Ti6CuRu2Zn3 (Cmmm)

Ti6CuRu2Zn3 was built from Ti2RuZn (P4/mmm) by replacing 33.3% of the Ru by Cu in an ordered pattern.

Our DFT code relaxed the cell in r2SCAN, with our DFT code's soft PAW datasets, plane waves to 500 eV, Gaussian smearing of 0.1 eV. A copy was also relaxed with the hybrid HSE06 (our DFT code), PBEsol (our DFT code) and the machine-learned potential PET-OMat-S.

Computing times, on virtual CPUs of a shared AMD EPYC server
Method | k-points | One run
r2SCAN (our DFT code) | 7×5×7 | 84 s on 1 CPU
PBEsol (our DFT code) | 7×5×7 | 48 s on 1 CPU
r2SCAN+rVV10 (our DFT code) | 7×5×7 | 47 s on 1 CPU
rMS-RPBEl (VASP) | 7×5×7 | not given
HSE06 (our DFT code) | 7×5×7 | 59 s on 8 CPUs
HSEsol (our DFT code) | 7×5×7 | 51 s on 8 CPUs
PET-OMat-S | n/a | under 1 s on 1 CPU
One run is the wall time to compute the 12-atom cell from scratch, at fixed geometry with those k-points, plus any analysis of its bands, orbitals and charges, which differs between methods.

HSE06 tends to make a metal's bands too wide and its moments too large, so a GGA is often nearer to measurement. The density of states is a broadened average over interpolated bands, and can be 20% or more from the value at the Fermi level itself.

Orthorhombic, Cmmm (No. 65), with a = 4.358 Å, b = 13.077 Å, c = 6.240 Å
Ti 4k (0, 0, 0.242), 8n (0, 0.3323, 0.241)
Zn 2c (0, 1/2, 1/2), 4j (0, 0.1656, 1/2)
Cu 2b (0, 1/2, 0)
Ru 4i (0, 0.1641, 0)

Property | r2SCAN | HSE06 | PBEsol | PET-OMat-S
Formation energy (eV/atom) | −0.389 | −0.388 | −0.355 | −0.347
Volume per atom (Å³) | 14.82 | 14.84 | 14.52 | 15.11
Bulk modulus (GPa) | n/a | 154 | 156 | 138
Density of states within 0.4 eV of E_F (states/eV per atom) | 0.68 | 0.50 | 0.72 | n/a
Shear modulus (GPa) | n/a | 67 | 55 | 49
Debye temperature from elasticity (K) | n/a | 419 | 382 | 360

It has no band gap in r2SCAN, and the states at the Fermi level are mainly Ti d. It has none in HSE06 or HSEsol either.

At 0 K, r2SCAN finds no imaginary vibration at the zone centre. Its r2SCAN energy of mixing from Ti2RuZn and Ti2CuZn in the P4/mmm structure is +10 meV/atom.